Relaxed structures: La3NbO7

In La3NbO7, every La atom was replaced by Y or Lu. Each began in the structure of La3NbO7, and the atoms and the lattice relaxed within its symmetry.

Y3NbO7 (Cmcm), unstable to distortion according to a learned potential, relaxed in PBE (VASP):
{"group": "Cmcm", "cell": {"a": 10.59, "b": 7.351, "c": 7.504}, "sites": [["Nb", "4b", 0, 0.5, 0], ["O", "4c", 0, 0.4221, 0.25], ["O", "8g", 0.1327, 0.0207, 0.25], ["O", "16h", 0.1293, 0.3073, 0.5351], ["Y", "4a", 0, 0, 0], ["Y", "8g", 0.2296, 0.2867, 0.25]]}

Lu3NbO7 (Cmcm), held on the lattice of La3NbO7, relaxed in PBE (VASP):
{"group": "Cmcm", "cell": {"a": 11.192, "b": 7.626, "c": 7.824}, "sites": [["Lu", "4a", 0, 0, 0], ["Lu", "8g", 0.2428, 0.2458, 0.75], ["Nb", "4b", 0, 0.5, 0], ["O", "4c", 0, 0.4629, 0.25], ["O", "8g", 0.1364, 0.011, 0.25], ["O", "16h", 0.1264, 0.3059, 0.5238]]}
